Relaxed structures: Ga3N2As

One point defect at a time was put into Ga3N2As: Ga vacancy (next to 4 N); Ga vacancy (next to 3 N). The perfect cell has 48 atoms. Its lattice was held, and the atoms relaxed.

Ga3N2As (P63mc), relaxed in PBEsol (our DFT code):
{"group": "P6_3mc", "cell": {"a": 3.41, "c": 17.433}, "sites": [["As", "2b", "1/3", "2/3", 0.8795], ["Ga", "2b", "1/3", "2/3", 0.0221], ["Ga", "2b", "1/3", "2/3", 0.3085], ["Ga", "2b", "1/3", "2/3", 0.6654], ["N", "2b", "1/3", "2/3", 0.1971], ["N", "2b", "1/3", "2/3", 0.5524]]}

Ga3N2As (P63mc), relaxed in GAM (VASP):
{"group": "P6_3mc", "cell": {"a": 3.524, "c": 17.768}, "sites": [["As", "2b", "1/3", "2/3", 0.8777], ["Ga", "2b", "1/3", "2/3", 0.0208], ["Ga", "2b", "1/3", "2/3", 0.3105], ["Ga", "2b", "1/3", "2/3", 0.665], ["N", "2b", "1/3", "2/3", 0.1983], ["N", "2b", "1/3", "2/3", 0.5527]]}

A neutral Ga vacancy (next to 4 N) in Ga3N2As (P63mc), 48-atom cell, relaxed in r2SCAN (our DFT code):
{"group": "P3m1", "cell": {"a": 6.856, "c": 17.338}, "sites": [["As", "1a", 0, 0, 0.1231], ["As", "1c", "2/3", "1/3", 0.6214], ["As", "3d", 0.0075, 0.5038, 0.122], ["As", "3d", 0.1673, 0.3347, 0.6185], ["Ga", "1a", 0, 0, 0.691], ["Ga", "1a", 0, 0, 0.9806], ["Ga", "1c", "2/3", "1/3", 0.1902], ["Ga", "1c", "2/3", "1/3", 0.473], ["Ga", "1c", "2/3", "1/3", 0.8363], ["Ga", "3d", 0.0044, 0.5022, 0.6924], ["Ga", "3d", 0.0066, 0.5033, 0.3312], ["Ga", "3d", 0.1603, 0.3205, 0.4619], ["Ga", "3d", 0.1641, 0.3282, 0.1994], ["Ga", "3d", 0.1664, 0.3327, 0.8361], ["Ga", "3d", 0.5003, 0.0006, 0.9809], ["N", "1a", 0, 0, 0.4583], ["N", "1a", 0, 0, 0.8041], ["N", "1c", "2/3", "1/3", 0.3001], ["N", "1c", "2/3", "1/3", 0.9489], ["N", "3d", 0.1664, 0.3328, 0.9488], ["N", "3d", 0.1795, 0.359, 0.3046], ["N", "3d", 0.5002, 0.0004, 0.805], ["N", "3d", 0.5016, 0.0032, 0.4454]]}

A neutral Ga vacancy (next to 4 N) in Ga3N2As (P63mc), 48-atom cell, relaxed in PBEsol (our DFT code):
{"group": "P3m1", "cell": {"a": 6.82, "c": 17.433}, "sites": [["As", "1a", 0, 0, 0.1218], ["As", "1c", "2/3", "1/3", 0.6211], ["As", "3d", 0.0105, 0.5053, 0.1217], ["As", "3d", 0.1672, 0.3343, 0.6173], ["Ga", "1a", 0, 0, 0.692], ["Ga", "1a", 0, 0, 0.9788], ["Ga", "1c", "2/3", "1/3", 0.1903], ["Ga", "1c", "2/3", "1/3", 0.4736], ["Ga", "1c", "2/3", "1/3", 0.8363], ["Ga", "3d", 0.0052, 0.5026, 0.3312], ["Ga", "3d", 0.0059, 0.5029, 0.6934], ["Ga", "3d", 0.1607, 0.3213, 0.4609], ["Ga", "3d", 0.1628, 0.3256, 0.2009], ["Ga", "3d", 0.1665, 0.3329, 0.836], ["Ga", "3d", 0.5002, 0.0005, 0.98], ["N", "1a", 0, 0, 0.4591], ["N", "1a", 0, 0, 0.8041], ["N", "1c", "2/3", "1/3", 0.3], ["N", "1c", "2/3", "1/3", 0.9492], ["N", "3d", 0.1665, 0.333, 0.949], ["N", "3d", 0.1777, 0.3555, 0.3058], ["N", "3d", 0.5002, 0.0003, 0.8051], ["N", "3d", 0.5017, 0.0034, 0.4451]]}

A neutral Ga vacancy (next to 4 N) in Ga3N2As (P63mc), 48-atom cell, relaxed in GAM (VASP):
{"group": "P3m1", "cell": {"a": 7.048, "c": 17.768}, "sites": [["As", "1a", 0, 0, 0.1245], ["As", "1c", "2/3", "1/3", 0.6215], ["As", "3d", 0.0052, 0.5026, 0.1223], ["As", "3d", 0.167, 0.3341, 0.6204], ["Ga", "1a", 0, 0, 0.6913], ["Ga", "1a", 0, 0, 0.9811], ["Ga", "1c", "2/3", "1/3", 0.1912], ["Ga", "1c", "2/3", "1/3", 0.4723], ["Ga", "1c", "2/3", "1/3", 0.8364], ["Ga", "3d", 0.0035, 0.5018, 0.6916], ["Ga", "3d", 0.0105, 0.5053, 0.3311], ["Ga", "3d", 0.1598, 0.3197, 0.4649], ["Ga", "3d", 0.1654, 0.3308, 0.1983], ["Ga", "3d", 0.1665, 0.3329, 0.8364], ["Ga", "3d", 0.5005, 0.0009, 0.9812], ["N", "1a", 0, 0, 0.4592], ["N", "1a", 0, 0, 0.8037], ["N", "1c", "2/3", "1/3", 0.3001], ["N", "1c", "2/3", "1/3", 0.9483], ["N", "3d", 0.1665, 0.3329, 0.9486], ["N", "3d", 0.1819, 0.3637, 0.302], ["N", "3d", 0.5003, 0.0005, 0.8039], ["N", "3d", 0.5013, 0.0026, 0.4446]]}

A neutral Ga vacancy (next to 3 N) in Ga3N2As (P63mc), 48-atom cell, spin-polarized, relaxed in r2SCAN (our DFT code):
{"group": "P3m1", "cell": {"a": 6.856, "c": 17.338}, "sites": [["As", "1a", 0, 0, 0.4928], ["As", "1b", "1/3", "2/3", 0.1232], ["As", "3d", 0.3344, 0.1672, 0.1239], ["As", "3d", 0.504, 0.008, 0.6275], ["Ga", "1a", 0, 0, 0.1922], ["Ga", "1a", 0, 0, 0.8391], ["Ga", "1b", "1/3", "2/3", 0.3389], ["Ga", "1b", "1/3", "2/3", 0.6903], ["Ga", "1b", "1/3", "2/3", 0.9794], ["Ga", "3d", 0.0008, 0.5004, 0.1932], ["Ga", "3d", 0.0018, 0.5009, 0.4861], ["Ga", "3d", 0.2756, 0.1378, 0.6904], ["Ga", "3d", 0.332, 0.166, 0.3382], ["Ga", "3d", 0.3345, 0.1672, 0.9807], ["Ga", "3d", 0.5008, 0.0015, 0.8344], ["N", "1a", 0, 0, 0.3044], ["N", "1a", 0, 0, 0.9519], ["N", "1b", "1/3", "2/3", 0.4516], ["N", "1b", "1/3", "2/3", 0.8039], ["N", "3d", 0.0006, 0.5003, 0.3056], ["N", "3d", 0.3303, 0.1652, 0.8046], ["N", "3d", 0.3353, 0.1677, 0.4513], ["N", "3d", 0.5002, 0.0003, 0.9489]]}

A neutral Ga vacancy (next to 3 N) in Ga3N2As (P63mc), 48-atom cell, spin-polarized, relaxed in PBEsol (our DFT code) (doubtful):
{"group": "P3m1", "cell": {"a": 6.82, "c": 17.433}, "sites": [["As", "1a", 0, 0, 0.496], ["As", "1b", "1/3", "2/3", 0.1223], ["As", "3d", 0.3349, 0.1674, 0.1225], ["As", "3d", 0.5061, 0.0122, 0.6269], ["Ga", "1a", 0, 0, 0.1941], ["Ga", "1a", 0, 0, 0.8384], ["Ga", "1b", "1/3", "2/3", 0.3399], ["Ga", "1b", "1/3", "2/3", 0.6897], ["Ga", "1b", "1/3", "2/3", 0.9773], ["Ga", "3d", 0.0004, 0.5002, 0.1957], ["Ga", "3d", 0.0038, 0.5019, 0.4867], ["Ga", "3d", 0.2682, 0.1341, 0.6905], ["Ga", "3d", 0.331, 0.1655, 0.3395], ["Ga", "3d", 0.3346, 0.1673, 0.9781], ["Ga", "3d", 0.5008, 0.0016, 0.8331], ["N", "1a", 0, 0, 0.3052], ["N", "1a", 0, 0, 0.9512], ["N", "1b", "1/3", "2/3", 0.452], ["N", "1b", "1/3", "2/3", 0.8028], ["N", "3d", 0.0001, 0.5, 0.3071], ["N", "3d", 0.0001, 0.5001, 0.9478], ["N", "3d", 0.329, 0.1645, 0.4522], ["N", "3d", 0.3309, 0.1654, 0.8044]]}

A neutral Ga vacancy (next to 3 N) in Ga3N2As (P63mc), 48-atom cell, spin-polarized, relaxed in GAM (VASP):
{"group": "P3m1", "cell": {"a": 7.048, "c": 17.768}, "sites": [["As", "1b", "1/3", "2/3", 0.4909], ["As", "1c", "2/3", "1/3", 0.1245], ["As", "3d", 0.1664, 0.3328, 0.1248], ["As", "3d", 0.3278, 0.1639, 0.6282], ["Ga", "1b", "1/3", "2/3", 0.1915], ["Ga", "1b", "1/3", "2/3", 0.8401], ["Ga", "1c", "2/3", "1/3", 0.3371], ["Ga", "1c", "2/3", "1/3", 0.6908], ["Ga", "1c", "2/3", "1/3", 0.9807], ["Ga", "3d", 0.1663, 0.3325, 0.982], ["Ga", "3d", 0.1683, 0.3366, 0.3367], ["Ga", "3d", 0.1899, 0.3798, 0.6917], ["Ga", "3d", 0.333, 0.1665, 0.8363], ["Ga", "3d", 0.3335, 0.1667, 0.192], ["Ga", "3d", 0.3405, 0.1702, 0.4856], ["N", "1b", "1/3", "2/3", 0.3023], ["N", "1b", "1/3", "2/3", 0.9523], ["N", "1c", "2/3", "1/3", 0.4501], ["N", "1c", "2/3", "1/3", 0.8041], ["N", "3d", 0.168, 0.3359, 0.805], ["N", "3d", 0.174, 0.348, 0.4499], ["N", "3d", 0.3331, 0.1666, 0.9496], ["N", "3d", 0.3333, 0.1666, 0.3042]]}
